Relaxed structures: Mg2Zn2S3Te

The amount of Al in Mg2Zn2S3Te was varied, by putting it in place of one Mg atom (next to 2 S and 2 Te) in cells of 32 and 16 atoms. In each cell the atoms and the lattice relaxed.

Mg2Zn2S3Te (Cm), relaxed in r2SCAN:
{"group": "Cm", "cell": {"a": 13.356, "b": 4.022, "c": 7.05, "beta": 100.39}, "sites": [["Mg", "2a", 0.0154, 0, 0.0412], ["Mg", "2a", 0.2278, 0, 0.7368], ["S", "2a", 0.1785, 0.5, 0.5349], ["S", "2a", 0.2003, 0, 0.0801], ["S", "2a", 0.4351, 0.5, 0.3223], ["Te", "2a", 0.4374, 0, 0.8041], ["Zn", "2a", 0.2557, 0.5, 0.2532], ["Zn", "2a", 0.4997, 0, 0.4773]]}

Al substituting for Mg (next to 2 S and 2 Te) in Mg2Zn2S3Te (Cm), 12.5% Al, relaxed in r2SCAN:
32
Lattice="6.6465 -6.1268 -0.0265 5.4041 2.0351 6.8616 -1.2311 -8.1636 6.8922" pbc="T T T"
Mg 6.804 -6.066 0.286
Zn 3.032 -2 1.719
S 5.353 -6.074 2.215
Zn 6.088 -8.118 3.193
Zn 6.062 -4.065 3.242
S 1.737 -6.115 3.736
S 8.37 -4.106 3.687
S 1.74 -2.034 3.714
Mg 2.129 -8.176 5.068
Mg 8.756 -6.134 5.059
Mg 2.095 -4.068 5.089
Te 4.852 -8.166 5.481
Te 4.858 -4.063 5.602
Te 4.875 -0.028 5.581
Mg 5.554 -10.21 7.133
Al 5.519 -2.04 7.077
Mg 5.578 -6.183 7.186
S 7.974 -10.227 7.424
S 1.334 -8.15 7.434
S 7.992 -6.135 7.423
S 7.788 -2.041 7.397
Zn 8.491 -8.188 8.541
Zn 1.843 -6.132 8.615
Zn 8.431 -4.107 8.599
S 4.267 -2.045 8.98
S 4.127 -10.23 9.092
S 4.156 -6.165 9.133
Zn 4.848 -8.213 10.107
Zn 4.844 -4.119 10.113
S 7.16 -8.178 10.547
Mg 7.489 -10.215 11.914
Te 10.203 -10.211 12.357

Al substituting for Mg (next to 2 S and 2 Te) in Mg2Zn2S3Te (Cm), 12.5% Al, relaxed in PBEsol:
32
Lattice="6.6 -6.0781 -0.0257 5.3666 2.0184 6.8508 -1.2217 -8.0987 6.8812" pbc="T T T"
Mg 6.762 -6.009 0.303
Zn 3.01 -1.991 1.712
S 5.305 -6.026 2.226
Zn 6.045 -8.056 3.183
Zn 6.019 -4.033 3.241
S 1.724 -6.067 3.712
S 8.312 -4.072 3.662
S 1.727 -2.017 3.688
Mg 8.68 -6.085 5.047
Mg 2.099 -8.112 5.057
Mg 2.063 -4.034 5.079
Te 4.822 -8.101 5.462
Te 4.826 -4.044 5.587
Te 4.846 -0.017 5.564
Mg 5.519 -10.128 7.136
Al 5.477 -2.024 7.066
Mg 5.547 -6.143 7.194
S 7.935 -10.146 7.421
S 1.346 -8.086 7.429
S 7.957 -6.086 7.419
S 7.749 -2.027 7.398
Zn 8.442 -8.123 8.529
Zn 1.832 -6.083 8.601
Zn 8.371 -4.069 8.582
S 4.227 -2.029 8.978
S 4.089 -10.15 9.091
S 4.119 -6.116 9.134
Zn 4.817 -8.15 10.091
Zn 4.81 -4.082 10.095
S 7.115 -8.114 10.509
Mg 7.418 -10.133 11.897
Te 10.133 -10.128 12.33

Al substituting for Mg (next to 2 S and 2 Te) in Mg2Zn2S3Te (Cm), 12.5% Al, relaxed in HSE06:
32
Lattice="6.701 -6.1108 -0.0134 5.4615 2.0291 6.9143 -1.2108 -8.1242 6.9144" pbc="T T T"
Mg 6.861 -6.05 0.29
Zn 3.065 -1.996 1.748
S 5.408 -6.056 2.221
Zn 6.17 -8.093 3.224
Zn 6.133 -4.05 3.275
S 8.446 -4.093 3.739
S 1.769 -6.092 3.763
S 1.77 -2.025 3.755
Mg 2.176 -8.142 5.103
Mg 8.848 -6.114 5.113
Mg 2.142 -4.055 5.126
Te 4.903 -8.131 5.507
Te 4.91 -4.047 5.64
Te 4.915 -0.025 5.624
Al 5.578 -2.03 7.113
Mg 5.623 -10.167 7.162
Mg 5.645 -6.162 7.222
S 7.847 -2.037 7.441
S 8.045 -10.188 7.459
S 1.359 -8.114 7.459
S 8.059 -6.116 7.466
Zn 8.585 -8.161 8.614
Zn 1.89 -6.101 8.667
Zn 8.531 -4.096 8.672
S 4.321 -2.032 9.016
S 4.195 -10.179 9.125
S 4.218 -6.133 9.168
Zn 4.935 -8.172 10.173
Zn 4.929 -4.096 10.18
S 7.252 -8.141 10.631
Mg 7.598 -10.173 11.997
Te 10.319 -10.168 12.434

Al substituting for Mg (next to 2 S and 2 Te) in Mg2Zn2S3Te (Cm), 25% Al, relaxed in r2SCAN:
16
Lattice="6.6242 2.0705 -0.029 0.025 8.1986 -0.0332 -1.2122 4.0666 6.8458" pbc="T T T"
Al 0.132 8.241 0.183
Mg 0.175 4.104 0.323
S 2.578 4.089 0.545
S 2.409 8.185 0.516
Zn 3.033 6.12 1.71
Zn 3.063 10.25 1.669
S 5.473 10.236 2.058
S 5.342 6.163 2.194
Zn 6.058 8.177 3.145
Zn -0.498 2.068 3.154
S 1.73 6.126 3.695
S 1.819 10.241 3.699
Mg 2.131 8.172 5.029
Mg 2.11 4.1 5.057
Te 4.88 8.18 5.499
Te 4.905 12.332 5.49

Al substituting for Mg (next to 2 S and 2 Te) in Mg2Zn2S3Te (Cm), 25% Al, relaxed in PBEsol:
16
Lattice="6.5815 2.0505 -0.0359 0.0256 8.1166 -0.0436 -1.2084 4.0172 6.8409" pbc="T T T"
Al 0.131 8.169 0.177
Mg 0.185 4.062 0.344
S 2.586 4.042 0.538
S 2.415 8.099 0.514
Zn 3.011 6.059 1.69
Zn 3.048 10.14 1.651
S 5.426 10.132 2.055
S 5.296 6.095 2.198
Zn 6.026 8.096 3.134
Zn -0.509 2.041 3.169
S 1.722 6.057 3.661
S 1.796 10.134 3.655
Mg 2.097 8.088 5.009
Mg 2.077 4.052 5.051
Te 4.848 8.107 5.469
Te 4.873 12.192 5.469

Al substituting for Mg (next to 2 S and 2 Te) in Mg2Zn2S3Te (Cm), 25% Al, relaxed in HSE06:
16
Lattice="6.6674 2.0712 -0.019 0.0351 8.1693 -0.0387 -1.2027 4.0462 6.891" pbc="T T T"
Al 0.142 8.192 0.165
Mg 0.182 4.095 0.315
S 2.585 4.08 0.54
S 2.42 8.157 0.499
Zn 3.054 6.101 1.737
Zn 3.112 10.218 1.685
S 5.533 10.207 2.058
S 5.387 6.149 2.199
Zn -0.484 2.06 3.192
Zn -0.546 6.087 3.208
S 1.757 6.107 3.734
S 1.851 10.205 3.728
Mg 2.136 4.089 5.1
Mg 2.171 8.142 5.077
Te 4.944 12.283 5.522
Te 4.928 8.148 5.551
